Trigonal Ga4BN2P3 from first principles

Ga4BN2P3 was derived from Ga4AlN2As3 (R3m; itself made from GaAs by substitution) by replacing As by P, then replacing Al by B.

Structure relaxed by r2SCAN in the program VASP. Relaxed separately: PBEsol (VASP) and the machine-learned potential MACE-MPA-0.

Computing times, on virtual CPUs of a shared Intel Xeon server
Method | k-points | One run
r2SCAN (VASP) | 9×9×9 | 3.9 min on 4 CPUs
PBEsol (VASP) | 9×9×9 | 3.1 min on 2 CPUs
MACE-MPA-0 | n/a | under 1 s on 1 CPU
One run is the wall time to compute the 10-atom cell from scratch, at fixed geometry with those k-points, plus any analysis of its bands, orbitals and charges, which differs between methods.

A machine-learned potential finds that this structure, once disturbed, distorts and gains at least 342 meV per atom. The formation energy's elemental references include orthorhombic P. The density of states is a broadened average over interpolated bands, and can be 20% or more from the value at the Fermi level itself.

Trigonal, R3m (No. 160, hexagonal axes), with a = 3.532 Å, c = 42.953 Å
N 3a (0, 0, 0.4573), 3a (0, 0, 0.8488)
B 3a (0, 0, 0.1930)
Ga 3a (0, 0, 0.0022), 3a (0, 0, 0.4122), 3a (0, 0, 0.8039), 3a (0, 0, 0.5927)
P 3a (0, 0, 0.0560), 3a (0, 0, 0.2374), 3a (0, 0, 0.6465)

Formation energy (eV/atom): r2SCAN gives 0.011, PBEsol gives 0.061, MACE-MPA-0 gives 0.060
Volume per atom (Å³): r2SCAN gives 15.47, PBEsol gives 15.29, MACE-MPA-0 gives 15.58
Density of states at E_F (states/eV per atom): r2SCAN gives 0.06, PBEsol gives 0.06

It has no band gap in r2SCAN.

At 0 K, MACE-MPA-0 finds it unstable, with imaginary vibration at the zone centre (down to 312i cm⁻¹).